Relaxed structures: ZrTaSiGe

In ZrTaSiGe at 12 GPa, every Ge atom was replaced by Sn, Pt or Pb. Each began in the structure of ZrTaSiGe, and the atoms and the lattice relaxed at 12 GPa within its symmetry.

ZrTaSiSn (Pmmm), at 12 GPa, relaxed in PBE (VASP):
{"group": "Pmmm", "cell": {"a": 3.765, "b": 4.714, "c": 8.007}, "sites": [["Si", "2q", 0, 0, 0.2446], ["Sn", "2t", 0.5, 0.5, 0.2518], ["Ta", "1b", 0.5, 0, 0], ["Ta", "1g", 0, 0.5, 0.5], ["Zr", "1d", 0.5, 0, 0.5], ["Zr", "1e", 0, 0.5, 0]]}

ZrTaSiPt (Pmmm), at 12 GPa, relaxed in PBE (VASP):
{"group": "Pmmm", "cell": {"a": 3.996, "b": 4.014, "c": 8.012}, "sites": [["Pt", "2t", 0.5, 0.5, 0.2501], ["Si", "2q", 0, 0, 0.2499], ["Ta", "1b", 0.5, 0, 0], ["Ta", "1g", 0, 0.5, 0.5], ["Zr", "1d", 0.5, 0, 0.5], ["Zr", "1e", 0, 0.5, 0]]}

ZrTaSiPb (Pmmm), at 12 GPa, relaxed in PBE (VASP):
{"group": "Pmmm", "cell": {"a": 3.774, "b": 4.794, "c": 8.15}, "sites": [["Pb", "2t", 0.5, 0.5, 0.2517], ["Si", "2q", 0, 0, 0.2429], ["Ta", "1b", 0.5, 0, 0], ["Ta", "1g", 0, 0.5, 0.5], ["Zr", "1d", 0.5, 0, 0.5], ["Zr", "1e", 0, 0.5, 0]]}
